Relaxed structures: Cd4S3Se

A uniaxial stress strained Cd4S3Se along [110]. Positive strain is tensile. The atoms and the rest of the lattice relaxed, so that the only stress is the imposed one.

Cd4S3Se (P-43m), -2% uniaxial strain along [110], relaxed in PBE (VASP):
{"group": "Cmm2", "cell": {"a": 8.314, "b": 8.479, "c": 6.084}, "sites": [["Cd", "4d", 0.2445, 0.5, 0.7422], ["Cd", "4e", 0, 0.2565, 0.2538], ["S", "2b", 0, 0.5, 0.0013], ["S", "4c", 0.25, 0.25, 0.502], ["Se", "2a", 0, 0, 0.0028]]}

Cd4S3Se (P-43m), -1% uniaxial strain along [110], relaxed in PBE (VASP):
{"group": "Cmm2", "cell": {"a": 8.399, "b": 8.481, "c": 6.042}, "sites": [["Cd", "4d", 0.2443, 0.5, 0.7432], ["Cd", "4e", 0, 0.2562, 0.2548], ["S", "2b", 0, 0.5, 0.0006], ["S", "4c", 0.25, 0.25, 0.501], ["Se", "2a", 0, 0, 0.0014]]}

Cd4S3Se (P-43m), +1% uniaxial strain along [110], relaxed in PBE (VASP):
{"group": "Cmm2", "cell": {"a": 8.487, "b": 8.568, "c": 5.954}, "sites": [["Cd", "4d", 0.2444, 0.5, 0.743], ["Cd", "4e", 0, 0.256, 0.255], ["S", "2b", 0, 0.5, 0.0007], ["S", "4c", 0.25, 0.25, 0.501], ["Se", "2a", 0, 0, 0.0014]]}

Cd4S3Se (P-43m), +2% uniaxial strain along [110], relaxed in PBE (VASP):
{"group": "Cmm2", "cell": {"a": 8.491, "b": 8.653, "c": 5.909}, "sites": [["Cd", "4d", 0.2446, 0.5, 0.742], ["Cd", "4e", 0, 0.2562, 0.2541], ["S", "2b", 0, 0.5, 0.0013], ["S", "4c", 0.25, 0.25, 0.5019], ["Se", "2a", 0, 0, 0.0027]]}

Cd4S3Se (P-43m), +2% uniaxial strain along [110], other dimensions held, relaxed in PBE (VASP):
{"group": "Cmm2", "cell": {"a": 8.484, "b": 8.653, "c": 5.999}, "sites": [["Cd", "4d", 0.2447, 0.5, 0.7422], ["Cd", "4e", 0, 0.2562, 0.2539], ["S", "2b", 0, 0.5, 0.0013], ["S", "4c", 0.25, 0.25, 0.5019], ["Se", "2a", 0, 0, 0.0027]]}
